Tetragonal Sr4ZrTiMn2O12 from first principles

Sr4ZrTiMn2O12 was derived from Sr2TiMnO6 (P4/mmm; itself made from SrTiO3 by substitution) by replacing 50% of the Ti by Zr in an ordered pattern.

How was it computed?
The geometry is from LDA (VASP, 520 eV cutoff) under symmetry constraints. Values from the machine-learned potential PET-OMat-S follow a separate relaxation.

Computing times, on virtual CPUs of a shared server
Method | k-points | One run
LDA (VASP) | 6×6×6 | 3.7 min on 12 CPUs
PET-OMat-S | n/a | under 1 s on 1 CPU
One run is the wall time to compute the 20-atom cell from scratch, at fixed geometry with those k-points, plus any analysis of its bands, orbitals and charges, which differs between methods.

A machine-learned potential finds that this structure, once disturbed, distorts and gains at least 7 meV per atom. LDA often misses the gap of magnetic compounds like this one. The formation energy's elemental references include antiferromagnetic fcc Mn. Bulk Sr4ZrTiMn2O12 was computed with parallel spins. At its relaxed geometry under LDA, one antiparallel start ends about 110 meV per magnetic atom lower, so the moment, gap and stability given are not the ground state's.

Where are the atoms?
data_Sr4ZrTiMn2O12
_symmetry_space_group_name_H-M 'I4/mmm'
_symmetry_Int_Tables_number 139
_cell_length_a 5.498
_cell_length_b 5.498
_cell_length_c 15.349
_cell_angle_alpha 90
_cell_angle_beta 90
_cell_angle_gamma 90
loop_
_atom_site_label
_atom_site_fract_x
_atom_site_fract_y
_atom_site_fract_z
O1 0.2583 0.2583 0
O2 0 0 0.3714
O3 0 0 0.1333
O4 0.25 0.25 0.25
Zr1 0 0 0
Ti1 0 0 0.5
Mn1 0 0 0.2522
Sr1 0 0.5 0.1316

What does the calculation predict?
Formation energy (eV/atom): LDA gives −3.113
Spin moment per atom (μB): LDA gives 0.30
Volume per atom (Å³): LDA gives 11.60, PET-OMat-S gives 12.57
Bulk modulus (GPa): PET-OMat-S gives 141

It has no band gap in LDA, and the states at the Fermi level are mainly Mn d and O p.

What is known of its stability?
At 0 K, PET-OMat-S finds it unstable, with imaginary vibration at the zone centre (down to 134i cm⁻¹).